Relaxed structures: Cu2ZnSiS4

A uniaxial stress strained Cu2ZnSiS4 along [100]. Positive strain is tensile. The atoms and the rest of the lattice relaxed, so that the only stress is the imposed one.

Cu2ZnSiS4 (Pc), relaxed in vdW-DF3-opt1 (Quantum ESPRESSO):
{"group": "Pc", "cell": {"a": 6.095, "b": 6.344, "c": 9.532, "beta": 129.73}, "sites": [["Cu", "2a", 0.2424, 0.3293, 0.7489], ["Cu", "2a", 0.9973, 0.1543, 0.998], ["S", "2a", 0.152, 0.1742, 0.5022], ["S", "2a", 0.3706, 0.3313, 0.254], ["S", "2a", 0.619, 0.1449, 0.9917], ["S", "2a", 0.8637, 0.3268, 0.7405], ["Si", "2a", 0.5006, 0.173, 0.497], ["Zn", "2a", 0.7432, 0.3254, 0.2445]]}

Cu2ZnSiS4 (Pc), relaxed in LDA (CP2K):
{"group": "Pc", "cell": {"a": 6.028, "b": 6.271, "c": 9.423, "beta": 129.74}, "sites": [["Cu", "2a", 0.2432, 0.329, 0.7491], ["Cu", "2a", 0.997, 0.1547, 0.9977], ["S", "2a", 0.1516, 0.1736, 0.5024], ["S", "2a", 0.3695, 0.3317, 0.2533], ["S", "2a", 0.6194, 0.1456, 0.9917], ["S", "2a", 0.8647, 0.3267, 0.7409], ["Si", "2a", 0.5005, 0.1728, 0.497], ["Zn", "2a", 0.743, 0.3257, 0.2447]]}

Cu2ZnSiS4 (Pc), -2% uniaxial strain along [100], relaxed in r2SCAN (our DFT code):
{"group": "Pc", "cell": {"a": 5.99, "b": 6.402, "c": 9.525, "beta": 128.93}, "sites": [["Cu", "2a", 0.0007, 0.155, 0.998], ["Cu", "2a", 0.2471, 0.3295, 0.7498], ["S", "2a", 0.1486, 0.1753, 0.5013], ["S", "2a", 0.3718, 0.3296, 0.257], ["S", "2a", 0.6165, 0.1416, 0.9925], ["S", "2a", 0.8576, 0.3264, 0.7375], ["Si", "2a", 0.501, 0.1734, 0.4973], ["Zn", "2a", 0.7455, 0.3256, 0.2434]]}

Cu2ZnSiS4 (Pc), -2% uniaxial strain along [100], relaxed in PBEsol (our DFT code):
{"group": "Pc", "cell": {"a": 5.949, "b": 6.363, "c": 9.453, "beta": 128.99}, "sites": [["Cu", "2a", 0.0013, 0.1549, 0.998], ["Cu", "2a", 0.2471, 0.33, 0.7497], ["S", "2a", 0.1467, 0.1741, 0.5024], ["S", "2a", 0.3682, 0.3313, 0.2541], ["S", "2a", 0.6172, 0.1444, 0.9913], ["S", "2a", 0.8619, 0.3265, 0.7405], ["Si", "2a", 0.5013, 0.173, 0.4973], ["Zn", "2a", 0.7451, 0.3257, 0.2434]]}

Cu2ZnSiS4 (Pc), -2% uniaxial strain along [100], relaxed in HSE06 (our DFT code):
{"group": "Pc", "cell": {"a": 6.024, "b": 6.447, "c": 9.604, "beta": 128.78}, "sites": [["Cu", "2a", 0.0019, 0.153, 0.9983], ["Cu", "2a", 0.2479, 0.3285, 0.7501], ["S", "2a", 0.1502, 0.178, 0.5001], ["S", "2a", 0.3749, 0.3276, 0.2601], ["S", "2a", 0.6154, 0.1381, 0.9937], ["S", "2a", 0.8519, 0.3264, 0.7343], ["Si", "2a", 0.501, 0.1743, 0.4973], ["Zn", "2a", 0.7456, 0.3247, 0.243]]}

Cu2ZnSiS4 (Pc), -1% uniaxial strain along [100], relaxed in r2SCAN (our DFT code):
{"group": "Pc", "cell": {"a": 6.051, "b": 6.385, "c": 9.549, "beta": 129.29}, "sites": [["Cu", "2a", 0.2448, 0.3293, 0.7492], ["Cu", "2a", 0.9989, 0.1545, 0.9981], ["S", "2a", 0.1512, 0.1753, 0.5013], ["S", "2a", 0.3726, 0.3296, 0.2568], ["S", "2a", 0.6172, 0.142, 0.9926], ["S", "2a", 0.8587, 0.3263, 0.7377], ["Si", "2a", 0.5007, 0.1733, 0.4971], ["Zn", "2a", 0.7447, 0.3256, 0.244]]}

Cu2ZnSiS4 (Pc), +1% uniaxial strain along [100], relaxed in r2SCAN (our DFT code):
{"group": "Pc", "cell": {"a": 6.173, "b": 6.353, "c": 9.599, "beta": 129.99}, "sites": [["Cu", "2a", 0.2405, 0.3285, 0.7481], ["Cu", "2a", 0.9956, 0.1538, 0.9983], ["S", "2a", 0.1561, 0.1749, 0.5013], ["S", "2a", 0.3739, 0.3299, 0.2563], ["S", "2a", 0.6185, 0.1427, 0.9927], ["S", "2a", 0.8606, 0.3263, 0.738], ["Si", "2a", 0.5002, 0.1732, 0.4969], ["Zn", "2a", 0.7434, 0.3253, 0.2453]]}

Cu2ZnSiS4 (Pc), +1% uniaxial strain along [100], relaxed in PBEsol (our DFT code):
{"group": "Pc", "cell": {"a": 6.131, "b": 6.312, "c": 9.525, "beta": 130.06}, "sites": [["Cu", "2a", 0.2409, 0.3288, 0.7484], ["Cu", "2a", 0.9957, 0.1538, 0.998], ["S", "2a", 0.1539, 0.1736, 0.5025], ["S", "2a", 0.3704, 0.3317, 0.2534], ["S", "2a", 0.6198, 0.1455, 0.9916], ["S", "2a", 0.8653, 0.3264, 0.7409], ["Si", "2a", 0.5003, 0.1728, 0.4969], ["Zn", "2a", 0.7426, 0.3255, 0.2452]]}

Cu2ZnSiS4 (Pc), +1% uniaxial strain along [100], relaxed in HSE06 (our DFT code):
{"group": "Pc", "cell": {"a": 6.208, "b": 6.4, "c": 9.678, "beta": 129.84}, "sites": [["Cu", "2a", 0.241, 0.3278, 0.7483], ["Cu", "2a", 0.9969, 0.1517, 0.9987], ["S", "2a", 0.1578, 0.1777, 0.5], ["S", "2a", 0.3773, 0.3279, 0.2594], ["S", "2a", 0.617, 0.1391, 0.9938], ["S", "2a", 0.8547, 0.3263, 0.7349], ["Si", "2a", 0.5003, 0.1742, 0.4969], ["Zn", "2a", 0.7437, 0.3244, 0.2448]]}

Cu2ZnSiS4 (Pc), +2% uniaxial strain along [100], relaxed in r2SCAN (our DFT code):
{"group": "Pc", "cell": {"a": 6.234, "b": 6.337, "c": 9.626, "beta": 130.34}, "sites": [["Cu", "2a", 0.2384, 0.3282, 0.7476], ["Cu", "2a", 0.9941, 0.1534, 0.9984], ["S", "2a", 0.1585, 0.1749, 0.5013], ["S", "2a", 0.3745, 0.33, 0.2561], ["S", "2a", 0.619, 0.143, 0.9927], ["S", "2a", 0.8614, 0.3262, 0.7381], ["Si", "2a", 0.4999, 0.1732, 0.4967], ["Zn", "2a", 0.743, 0.3252, 0.2459]]}

Cu2ZnSiS4 (Pc), +2% uniaxial strain along [100], relaxed in PBEsol (our DFT code):
{"group": "Pc", "cell": {"a": 6.192, "b": 6.295, "c": 9.551, "beta": 130.4}, "sites": [["Cu", "2a", 0.2388, 0.3284, 0.748], ["Cu", "2a", 0.9941, 0.1535, 0.9981], ["S", "2a", 0.1563, 0.1735, 0.5025], ["S", "2a", 0.3709, 0.3319, 0.2531], ["S", "2a", 0.6204, 0.1459, 0.9916], ["S", "2a", 0.8662, 0.3264, 0.741], ["Si", "2a", 0.5, 0.1727, 0.4967], ["Zn", "2a", 0.7421, 0.3254, 0.2458]]}

Cu2ZnSiS4 (Pc), +2% uniaxial strain along [100], relaxed in vdW-DF3-opt1 (Quantum ESPRESSO):
{"group": "Pc", "cell": {"a": 6.217, "b": 6.311, "c": 9.582, "beta": 130.44}, "sites": [["Cu", "2a", 0.2382, 0.3286, 0.7479], ["Cu", "2a", 0.9938, 0.1536, 0.9981], ["S", "2a", 0.1568, 0.1739, 0.5022], ["S", "2a", 0.3719, 0.3316, 0.2534], ["S", "2a", 0.6204, 0.1456, 0.9919], ["S", "2a", 0.8657, 0.3267, 0.7408], ["Si", "2a", 0.5, 0.1729, 0.4967], ["Zn", "2a", 0.742, 0.3252, 0.2458]]}

Cu2ZnSiS4 (Pc), +2% uniaxial strain along [100], relaxed in HSE06 (our DFT code):
{"group": "Pc", "cell": {"a": 6.269, "b": 6.385, "c": 9.705, "beta": 130.19}, "sites": [["Cu", "2a", 0.239, 0.3276, 0.7477], ["Cu", "2a", 0.9955, 0.1514, 0.9989], ["S", "2a", 0.1603, 0.1777, 0.5], ["S", "2a", 0.378, 0.328, 0.2592], ["S", "2a", 0.6173, 0.1394, 0.9938], ["S", "2a", 0.8554, 0.3263, 0.7351], ["Si", "2a", 0.5, 0.1743, 0.4967], ["Zn", "2a", 0.7433, 0.3242, 0.2454]]}

Cu2ZnSiS4 (Pc), +2% uniaxial strain along [100], relaxed in LDA (CP2K):
{"group": "Pc", "cell": {"a": 6.148, "b": 6.239, "c": 9.473, "beta": 130.45}, "sites": [["Cu", "2a", 0.2394, 0.3284, 0.7483], ["Cu", "2a", 0.9936, 0.154, 0.9976], ["S", "2a", 0.1562, 0.1733, 0.5025], ["S", "2a", 0.3706, 0.3319, 0.2528], ["S", "2a", 0.6208, 0.1463, 0.9918], ["S", "2a", 0.8666, 0.3266, 0.7412], ["Si", "2a", 0.4998, 0.1726, 0.4967], ["Zn", "2a", 0.7417, 0.3256, 0.2459]]}

Cu2ZnSiS4 (Pc), +2% uniaxial strain along [100], other dimensions held, relaxed in r2SCAN (our DFT code):
{"group": "Pc", "cell": {"a": 6.234, "b": 6.369, "c": 9.652, "beta": 130.2}, "sites": [["Cu", "2a", 0.2394, 0.3283, 0.7478], ["Cu", "2a", 0.9947, 0.1533, 0.9984], ["S", "2a", 0.1578, 0.1751, 0.5012], ["S", "2a", 0.3746, 0.3297, 0.2566], ["S", "2a", 0.6186, 0.1423, 0.9928], ["S", "2a", 0.8604, 0.3261, 0.7376], ["Si", "2a", 0.4999, 0.1733, 0.4967], ["Zn", "2a", 0.7434, 0.3252, 0.2456]]}

Cu2ZnSiS4 (Pc), +2% uniaxial strain along [100], other dimensions held, relaxed in PBEsol (our DFT code):
{"group": "Pc", "cell": {"a": 6.192, "b": 6.329, "c": 9.578, "beta": 130.27}, "sites": [["Cu", "2a", 0.2399, 0.3286, 0.7481], ["Cu", "2a", 0.9948, 0.1535, 0.998], ["S", "2a", 0.1555, 0.1735, 0.5024], ["S", "2a", 0.3708, 0.3315, 0.2536], ["S", "2a", 0.6198, 0.1452, 0.9917], ["S", "2a", 0.8653, 0.3262, 0.7406], ["Si", "2a", 0.5, 0.1728, 0.4968], ["Zn", "2a", 0.7426, 0.3255, 0.2455]]}

Cu2ZnSiS4 (Pc), +2% uniaxial strain along [100], other dimensions held, relaxed in HSE06 (our DFT code):
{"group": "Pc", "cell": {"a": 6.269, "b": 6.416, "c": 9.731, "beta": 130.05}, "sites": [["Cu", "2a", 0.2399, 0.3276, 0.7479], ["Cu", "2a", 0.996, 0.1511, 0.9989], ["S", "2a", 0.1596, 0.1779, 0.4998], ["S", "2a", 0.3782, 0.3277, 0.2598], ["S", "2a", 0.6169, 0.1386, 0.994], ["S", "2a", 0.8543, 0.3263, 0.7345], ["Si", "2a", 0.5001, 0.1744, 0.4968], ["Zn", "2a", 0.7438, 0.3242, 0.2452]]}
